Relaxed structures: AuCu5Sn4

One point defect at a time was put into AuCu5Sn4: Cu vacancy (next to 2 Au, 3 Cu and 5 Sn); Sn vacancy (site 2 of 4); Cu interstitial. The perfect cell has 30 atoms. Its lattice was held, and the atoms relaxed.

AuCu5Sn4 (P1), relaxed in r2SCAN:
30
Lattice="5.298 -4.1165 0.2447 0.3553 4.1165 8.229 -5.298 -8.2331 -0.2447" pbc="T T T"
Sn -3.81 -6.175 -0.15
Sn 1.488 -6.175 0.095
Sn 1.488 -2.058 0.095
Cu 0.07 -8.235 1.213
Cu 0.07 -4.118 1.213
Cu 0.07 -0.002 1.213
Cu -2.519 -8.234 1.441
Cu -2.519 -4.117 1.441
Cu 2.779 -4.117 1.685
Cu -3.958 -6.176 2.362
Cu 1.34 -6.176 2.606
Cu 1.34 -2.059 2.606
Sn -1.236 -6.177 2.715
Sn -1.236 -2.06 2.715
Sn 4.062 -2.06 2.96
Sn -3.432 -4.117 3.954
Sn 1.866 -4.117 4.198
Sn 1.866 0 4.198
Au 0.109 -6.173 5.204
Au 0.109 -2.057 5.204
Au 0.109 2.06 5.204
Cu -2.458 -6.173 5.629
Cu -2.458 -2.056 5.629
Cu 2.84 -2.056 5.874
Cu -3.871 -4.116 6.493
Cu 1.427 -4.116 6.738
Cu 1.427 0.001 6.738
Sn -1.138 -4.115 7.067
Sn -1.138 0.001 7.067
Sn 4.161 0.001 7.312

AuCu5Sn4 (P1), relaxed in PBEsol:
30
Lattice="5.2375 -4.089 0.1994 0.2817 4.089 8.2117 -5.2375 -8.178 -0.1994" pbc="T T T"
Sn -3.813 -6.133 -0.136
Sn 1.425 -6.133 0.063
Sn 1.425 -2.044 0.063
Cu 0.061 -8.179 1.252
Cu 0.061 -4.09 1.252
Cu 0.061 -0.001 1.252
Cu -2.52 -8.179 1.446
Cu -2.52 -4.09 1.446
Cu 2.718 -4.09 1.645
Cu -3.921 -6.135 2.371
Cu 1.316 -6.135 2.571
Cu 1.316 -2.046 2.571
Sn -1.238 -6.136 2.73
Sn -1.238 -2.047 2.73
Sn 3.999 -2.047 2.929
Sn -3.424 -4.089 3.961
Sn 1.814 -4.089 4.161
Sn 1.814 0 4.161
Au 0.077 -6.131 5.215
Au 0.077 -2.042 5.215
Au 0.077 2.047 5.215
Cu -2.471 -6.132 5.647
Cu -2.471 -2.043 5.647
Cu 2.767 -2.043 5.846
Cu -3.873 -4.087 6.482
Cu 1.365 -4.087 6.681
Cu 1.365 0.002 6.681
Sn -1.181 -4.089 7.087
Sn -1.181 0 7.087
Sn 4.057 0 7.287

A neutral Cu vacancy (next to 2 Au, 3 Cu and 5 Sn) in AuCu5Sn4 (P1), 30-atom cell, relaxed in r2SCAN:
29
Lattice="5.298 -4.1165 0.2447 0.3553 4.1165 8.229 -5.298 -8.2331 -0.2447" pbc="T T T"
Sn -3.778 -6.195 -0.092
Cu 0.068 -8.195 1.184
Cu 0.075 -0.023 1.2
Cu -0.042 -4.127 1.254
Cu -2.613 -4.094 1.362
Cu -2.542 -8.232 1.508
Cu 2.723 -4.111 1.628
Cu -3.946 -6.258 2.453
Cu 1.32 -6.17 2.507
Cu 1.335 -1.99 2.594
Sn -1.257 -6.153 2.722
Sn -1.262 -2.048 2.695
Sn 4.061 -2.074 2.872
Sn -3.447 -4.084 3.942
Sn 1.855 -4.117 4.192
Sn 1.916 -0.037 4.444
Au 0.136 -6.155 5.222
Au 0.155 2.045 5.197
Au 0.127 -2.077 5.252
Cu -2.432 -6.112 5.643
Cu -2.454 -2.08 5.634
Cu 2.907 -2.125 5.856
Cu -3.892 -4.127 6.543
Cu 1.553 -4.123 6.817
Sn -0.909 -0.007 6.999
Sn -1.105 -4.123 7.085
Sn 4.09 0.021 7.252
Sn 1.712 -1.883 8.18
Sn 1.681 1.915 8.235

A neutral Cu vacancy (next to 2 Au, 3 Cu and 5 Sn) in AuCu5Sn4 (P1), 30-atom cell, relaxed in PBEsol:
29
Lattice="5.2375 -4.089 0.1994 0.2817 4.089 8.2117 -5.2375 -8.178 -0.1994" pbc="T T T"
Sn -3.752 -6.144 -0.065
Cu 0.073 -8.142 1.234
Cu 0.078 -0.028 1.217
Cu -0.016 -4.088 1.337
Cu -2.572 -4.071 1.371
Cu -2.531 -8.169 1.522
Cu 2.686 -4.083 1.577
Cu 1.311 -6.136 2.423
Cu -3.914 -6.214 2.481
Cu 1.312 -1.977 2.519
Sn -1.246 -6.116 2.775
Sn -1.256 -2.017 2.758
Sn 3.992 -2.065 2.85
Sn -3.456 -4.034 3.933
Sn 1.74 -4.097 4.119
Sn 1.837 -0.05 4.404
Au 0.12 2.048 5.203
Au 0.102 -6.118 5.291
Au 0.097 -2.066 5.321
Cu -2.459 -6.066 5.618
Cu -2.466 -2.061 5.634
Cu 2.827 -2.134 5.788
Cu -3.882 -4.086 6.537
Cu 1.47 -4.109 6.747
Sn -0.985 0.011 7.027
Sn -1.162 -4.114 7.129
Sn 3.987 0.012 7.218
Sn 1.579 -1.859 8.09
Sn 1.544 1.884 8.145

A neutral Sn vacancy (site 2 of 4) in AuCu5Sn4 (P1), 30-atom cell, relaxed in r2SCAN:
29
Lattice="5.298 -4.1165 0.2447 0.3553 4.1165 8.229 -5.298 -8.2331 -0.2447" pbc="T T T"
Cu 0.07 -4.104 1.181
Cu -2.531 -8.302 1.252
Cu -2.617 -4.084 1.349
Cu -3.936 -6.208 1.443
Cu 0.004 -0.098 1.371
Cu 0.028 -8.141 1.474
Cu 2.705 -4.136 1.621
Cu 1.354 -2.163 2.488
Cu 1.25 -6.085 2.552
Sn -1.305 -2.124 2.636
Sn -1.378 -6.115 2.731
Sn 4.136 -2.061 2.901
Sn 1.646 0.141 3.895
Sn -3.685 -4.145 3.953
Sn 1.857 -4.15 4.344
Au 0.149 -2.013 5.103
Cu -2.362 -6.269 5.328
Au 0.087 2.032 5.349
Cu -2.379 -2.088 5.605
Au 0.271 -6.15 5.664
Cu 2.82 -1.973 5.695
Cu 1.51 0 6.596
Sn -0.94 -4.008 7.029
Sn -1.141 -0.034 7.026
Sn 4.314 -0.011 7.332
Cu -3.549 -3.332 7.449
Cu 1.635 -4.951 7.736
Sn 1.665 -2.161 8.145
Sn 1.798 2.166 8.098

A neutral Sn vacancy (site 2 of 4) in AuCu5Sn4 (P1), 30-atom cell, relaxed in PBEsol:
29
Lattice="5.2375 -4.089 0.1994 0.2817 4.089 8.2117 -5.2375 -8.178 -0.1994" pbc="T T T"
Cu 0.065 -4.084 1.226
Cu -2.511 -8.252 1.254
Cu -3.886 -6.164 1.443
Cu -2.591 -4.053 1.368
Cu 0 -0.098 1.371
Cu 0.028 -8.087 1.476
Cu 2.663 -4.107 1.585
Cu 1.254 -6.044 2.544
Cu 1.35 -2.153 2.49
Sn -1.291 -2.104 2.652
Sn -1.357 -6.075 2.756
Sn 4.091 -2.044 2.87
Sn 1.581 0.15 3.85
Sn -3.699 -4.128 3.973
Sn 1.795 -4.118 4.349
Au 0.104 -1.978 5.115
Cu -2.407 -6.204 5.341
Au 0.048 2.005 5.364
Au 0.196 -6.115 5.604
Cu -2.413 -2.085 5.618
Cu 2.742 -1.955 5.664
Cu 1.461 0 6.546
Sn -1.015 -3.994 7.006
Sn -1.182 -0.044 7.049
Sn 4.197 -0.011 7.285
Cu -3.609 -3.31 7.444
Cu 1.525 -4.906 7.683
Sn 1.558 -2.137 8.113
Sn 1.683 2.137 8.072

A neutral Cu interstitial in AuCu5Sn4 (P1), 30-atom cell, relaxed in r2SCAN:
31
Lattice="5.298 -4.1165 0.2447 0.3553 4.1165 8.229 -5.298 -8.2331 -0.2447" pbc="T T T"
Sn 1.352 -2.053 0.375
Cu -2.789 -7.953 0.738
Sn 1.479 -6.447 0.701
Cu -0.27 -8.335 0.808
Cu -0.044 0.207 0.895
Cu 2.716 -4.125 1.394
Cu 0.18 -4.192 1.532
Cu -2.372 -4.253 1.757
Cu -4.118 -6.143 1.866
Sn -1.108 -1.965 2.328
Sn 3.791 -1.891 2.353
Sn -1.174 -6.487 2.482
Cu 1.58 -5.365 3.27
Cu 1.485 -2.811 3.387
Sn -3.809 -4.498 3.901
Cu -0.727 -4.064 3.933
Sn 1.675 0.016 3.984
Sn 3.735 -3.891 4.578
Au -0.038 -6.482 5.039
Cu -2.491 -2.386 4.979
Cu 1.379 -4.274 5.542
Au 0.216 -1.9 5.554
Cu -2.56 -6.375 5.694
Au 0.156 1.847 5.837
Cu 2.765 -2.297 6.473
Cu -3.741 -4.182 6.567
Sn -1.081 -4.197 6.641
Sn 4.159 -0.044 7.138
Cu 1.561 -0.222 7.217
Sn -1.041 -0.192 7.524
Sn 1.719 -5.845 7.728

A neutral Cu interstitial in AuCu5Sn4 (P1), 30-atom cell, relaxed in PBEsol:
31
Lattice="5.2375 -4.089 0.1994 0.2817 4.089 8.2117 -5.2375 -8.178 -0.1994" pbc="T T T"
Sn 1.28 -2.05 0.342
Sn 1.374 -6.331 0.506
Cu -2.739 -7.936 0.83
Cu -0.132 -8.302 1.041
Cu -0.067 0.163 0.951
Cu 2.623 -4.124 1.365
Cu -2.553 -4.326 1.523
Cu 0.084 -4.188 1.517
Cu -4.113 -6.234 2.047
Sn -1.216 -2.044 2.274
Sn 3.69 -1.904 2.301
Sn -1.199 -6.412 2.55
Cu 1.495 -5.356 3.254
Cu 1.385 -2.833 3.363
Sn -3.694 -4.374 3.878
Cu -0.796 -4.054 3.992
Sn 1.735 -0.061 4.079
Sn 3.702 -3.909 4.467
Au -0.024 -6.413 5.113
Cu -2.486 -2.324 5.074
Au 0.134 -1.914 5.532
Cu 1.379 -4.23 5.561
Cu -2.524 -6.229 5.708
Au 0.139 1.918 5.677
Cu 2.715 -2.199 6.289
Cu -3.723 -4.138 6.599
Sn -1.042 -4.146 6.786
Cu 1.488 -0.134 7.04
Sn 4.075 -0.026 7.114
Sn -1.107 -0.109 7.402
Sn 1.637 -5.838 7.808
